Relaxed structures: ScIn2Al3N6

In ScIn2Al3N6, one Al atom in 9 (site 2 of 3) was replaced by Ge, Cd or Hg. All runs used one cell of 36 atoms, in which the atoms and the lattice relaxed.

ScIn2Al3N6 (Cm), relaxed in r2SCAN (VASP):
{"group": "Cm", "cell": {"a": 12.244, "b": 3.292, "c": 7.755, "beta": 103.79}, "sites": [["Al", "2a", 0.0606, 0, 0.6067], ["Al", "2a", 0.1124, 0, 0.2187], ["Al", "2a", 0.2142, 0.5, 0.9463], ["In", "2a", 0.2733, 0.5, 0.5575], ["In", "2a", 0.449, 0, 0.8891], ["N", "2a", 0.0305, 0.5, 0.1659], ["N", "2a", 0.0828, 0.5, 0.7475], ["N", "2a", 0.1672, 0, 0.4661], ["N", "2a", 0.2251, 0, 0.0845], ["N", "2a", 0.3368, 0.5, 0.8373], ["N", "2a", 0.4183, 0.5, 0.4436], ["Sc", "2a", 0.3898, 0, 0.2767]]}

ScIn2Al3N6 (Cm), relaxed in PBEsol (VASP):
{"group": "Cm", "cell": {"a": 12.214, "b": 3.291, "c": 7.747, "beta": 103.75}, "sites": [["Al", "2a", 0.0605, 0, 0.6073], ["Al", "2a", 0.1122, 0, 0.219], ["Al", "2a", 0.2141, 0.5, 0.9469], ["In", "2a", 0.2739, 0.5, 0.5568], ["In", "2a", 0.4486, 0, 0.8894], ["N", "2a", 0.0298, 0.5, 0.1661], ["N", "2a", 0.0823, 0.5, 0.7482], ["N", "2a", 0.1679, 0, 0.4668], ["N", "2a", 0.226, 0, 0.0854], ["N", "2a", 0.3369, 0.5, 0.8363], ["N", "2a", 0.4183, 0.5, 0.4415], ["Sc", "2a", 0.3896, 0, 0.2765]]}

Ge substituting for Al (site 2 of 3) in ScIn2Al3N6 (Cm), 1 in 9, relaxed in r2SCAN (VASP):
36
Lattice="-1.9615 0 7.5139 -6.1788 -4.9378 -0.0598 6.1788 -4.9378 0.0598" pbc="T T T"
N -3.585 -4.937 0.608
N 2.574 -6.584 0.672
N 2.594 -3.293 0.668
N 0.054 -8.211 1.252
N 0.054 -4.956 1.252
N 0.066 -1.646 1.255
Al -5.21 -4.948 1.608
Ge 0.953 -6.584 1.659
Al 0.969 -3.281 1.668
Sc -1.865 -1.646 2.041
Sc -1.924 -8.233 2.053
Sc -1.924 -4.934 2.053
N -1.881 -6.584 3.307
N -1.87 -3.288 3.305
N 4.308 -4.942 3.364
N 1.15 -6.584 3.516
N -5.018 -4.926 3.465
N 1.16 -3.304 3.525
In -3.896 -6.584 4.178
In -3.867 -3.296 4.193
In 2.312 -4.933 4.252
Al -6.608 -4.937 4.496
Al -0.456 -6.584 4.566
Al -0.43 -3.292 4.555
N -0.435 -8.226 5.619
N -0.435 -4.941 5.619
N -0.428 -1.646 5.616
N -3.674 -6.584 6.302
N -3.676 -3.279 6.324
N 2.503 -4.951 6.384
In -2.379 -8.233 6.64
In -2.379 -4.935 6.64
In -2.353 -1.646 6.659
Al -5.398 -6.584 7.074
Al 0.778 -4.913 7.125
Al -5.4 -3.317 7.065

Ge substituting for Al (site 2 of 3) in ScIn2Al3N6 (Cm), 1 in 9, relaxed in PBEsol (VASP):
36
Lattice="-1.9532 0 7.5081 -6.1607 -4.9362 -0.0619 6.1607 -4.9362 0.0619" pbc="T T T"
N -3.564 -4.935 0.614
N 2.575 -6.582 0.68
N 2.597 -3.292 0.675
N 0.046 -8.205 1.254
N 0.046 -4.958 1.254
N 0.055 -1.645 1.256
Al -5.198 -4.945 1.606
Ge 0.949 -6.582 1.66
Al 0.962 -3.282 1.668
Sc -1.865 -1.645 2.039
Sc -1.921 -8.23 2.051
Sc -1.921 -4.933 2.051
N -1.871 -6.582 3.289
N 4.3 -4.941 3.349
N -1.861 -3.286 3.287
N 1.154 -6.582 3.517
N -4.996 -4.924 3.466
N 1.164 -3.303 3.528
In -3.875 -6.582 4.167
In 2.314 -4.932 4.244
In -3.847 -3.295 4.182
Al -6.591 -4.936 4.495
Al -0.457 -6.582 4.566
Al -0.431 -3.291 4.557
N -0.439 -8.224 5.619
N -0.439 -4.939 5.619
N -0.432 -1.645 5.617
N -3.656 -6.582 6.286
N -3.657 -3.278 6.306
N 2.504 -4.949 6.368
In -2.373 -8.229 6.639
In -2.373 -4.934 6.639
In -2.348 -1.645 6.657
Al -5.38 -6.582 7.071
Al 0.778 -4.913 7.124
Al -5.383 -3.314 7.062

Cd substituting for Al (site 2 of 3) in ScIn2Al3N6 (Cm), 1 in 9, spin-polarized, relaxed in r2SCAN (VASP):
36
Lattice="-2.0102 0 7.5976 -6.1535 -4.9969 -0.0149 6.1535 -4.9969 0.0149" pbc="T T T"
N 2.848 -6.662 0.508
N -3.541 -4.994 0.63
N 2.613 -3.334 0.645
N -0.11 -8.588 1.228
N -0.11 -4.737 1.228
N 0.081 -1.666 1.23
Cd 0.927 -6.662 1.623
Al -5.19 -5.052 1.636
Al 0.963 -3.276 1.65
Sc -1.936 -8.344 2.135
Sc -1.936 -4.981 2.135
Sc -1.845 -1.666 2.08
N -1.913 -6.662 3.406
N 4.238 -5.017 3.388
N -1.916 -3.311 3.374
N -5.048 -5.01 3.532
N 1.105 -3.318 3.547
N 1.1 -6.662 3.809
In 2.257 -4.969 4.215
In -3.897 -3.359 4.201
In -3.914 -6.662 4.251
Al -6.638 -5.005 4.603
Al -0.485 -3.324 4.618
Al -0.528 -6.662 4.7
N -0.506 -8.349 5.708
N -0.506 -4.976 5.708
N -0.487 -1.666 5.685
N 2.483 -4.982 6.318
N -3.67 -3.346 6.303
N -3.683 -6.662 6.378
In -2.414 -8.34 6.748
In -2.414 -4.985 6.748
In -2.432 -1.666 6.745
Al -5.364 -3.346 7.147
Al -5.412 -6.662 7.186
Al 0.79 -4.982 7.162

Cd substituting for Al (site 2 of 3) in ScIn2Al3N6 (Cm), 1 in 9, spin-polarized, relaxed in PBEsol (VASP):
36
Lattice="-1.999 0 7.5898 -6.1401 -4.9854 -0.0204 6.1401 -4.9854 0.0204" pbc="T T T"
N 2.841 -6.647 0.519
N -3.524 -4.983 0.633
N 2.616 -3.326 0.654
N -0.113 -8.556 1.226
N -0.113 -4.738 1.226
N 0.069 -1.662 1.233
Cd 0.926 -6.647 1.631
Al -5.178 -5.036 1.632
Al 0.962 -3.273 1.653
Sc -1.93 -8.321 2.128
Sc -1.93 -4.973 2.128
Sc -1.848 -1.662 2.075
N -1.905 -6.647 3.389
N 4.235 -5.004 3.374
N -1.905 -3.305 3.353
N -5.028 -4.997 3.53
N 1.112 -3.312 3.55
N 1.109 -6.647 3.798
In -3.892 -6.647 4.238
In 2.263 -4.963 4.213
In -3.877 -3.346 4.193
Al -6.624 -4.992 4.596
Al -0.484 -3.317 4.617
Al -0.52 -6.647 4.693
N -0.505 -8.331 5.705
N -0.505 -4.963 5.705
N -0.489 -1.662 5.685
N 2.487 -4.971 6.313
N -3.653 -3.338 6.292
N -3.668 -6.647 6.36
In -2.404 -8.32 6.743
In -2.404 -4.975 6.743
In -2.423 -1.662 6.742
Al -5.351 -3.341 7.141
Al -5.398 -6.647 7.179
Al 0.789 -4.968 7.162

Hg substituting for Al (site 2 of 3) in ScIn2Al3N6 (Cm), 1 in 9, spin-polarized, relaxed in r2SCAN (VASP):
36
Lattice="-2.0244 0 7.6026 -6.152 -5.0113 -0.003 6.152 -5.0113 0.003" pbc="T T T"
N 2.873 -6.682 0.472
N -3.533 -5.009 0.641
N 2.619 -3.343 0.644
N -0.118 -8.649 1.23
N -0.118 -4.714 1.23
N 0.085 -1.67 1.229
Hg 0.911 -6.682 1.583
Al -5.18 -5.08 1.652
Al 0.972 -3.272 1.655
Sc -1.934 -8.363 2.15
Sc -1.934 -5.001 2.15
Sc -1.84 -1.67 2.083
N -1.936 -6.682 3.426
N 4.226 -5.034 3.377
N -1.926 -3.318 3.374
N -5.056 -5.027 3.547
N 1.096 -3.325 3.55
N 1.075 -6.682 3.825
In 2.245 -4.981 4.203
In -3.907 -3.371 4.2
In -3.932 -6.682 4.275
Al -6.647 -5.021 4.617
Al -0.495 -3.331 4.62
Al -0.557 -6.682 4.715
N -0.521 -8.377 5.711
N -0.521 -4.987 5.711
N -0.496 -1.67 5.688
N 2.472 -4.997 6.306
N -3.68 -3.355 6.303
N -3.689 -6.682 6.402
In -2.447 -1.67 6.746
In -2.43 -8.37 6.751
In -2.43 -4.994 6.751
Al -5.367 -3.367 7.149
Al -5.419 -6.682 7.201
Al 0.785 -4.985 7.152

Hg substituting for Al (site 2 of 3) in ScIn2Al3N6 (Cm), 1 in 9, spin-polarized, relaxed in PBEsol (VASP):
36
Lattice="-2.0165 0 7.5957 -6.1394 -4.9989 -0.0061 6.1394 -4.9989 0.0061" pbc="T T T"
N 2.864 -6.665 0.479
N -3.518 -4.998 0.646
N 2.621 -3.334 0.652
N -0.123 -8.616 1.228
N -0.123 -4.715 1.228
N 0.07 -1.666 1.232
Hg 0.923 -6.665 1.601
Al -5.17 -5.063 1.65
Al 0.97 -3.269 1.656
Sc -1.931 -8.339 2.144
Sc -1.931 -4.991 2.144
Sc -1.846 -1.666 2.077
N -1.928 -6.665 3.407
N 4.22 -5.021 3.361
N -1.919 -3.311 3.355
N -5.04 -5.013 3.547
N 1.1 -3.319 3.553
N 1.083 -6.665 3.812
In 2.249 -4.975 4.201
In -3.891 -3.357 4.195
In -3.911 -6.665 4.262
Al -6.636 -5.008 4.613
Al -0.497 -3.323 4.619
Al -0.546 -6.665 4.708
N -0.522 -8.358 5.708
N -0.522 -4.973 5.708
N -0.502 -1.666 5.688
N 2.475 -4.984 6.301
N -3.664 -3.347 6.295
N -3.679 -6.665 6.384
In -2.42 -8.344 6.748
In -2.42 -4.986 6.748
In -2.44 -1.666 6.744
Al -5.358 -3.361 7.145
Al -5.408 -6.665 7.196
Al 0.782 -4.97 7.151
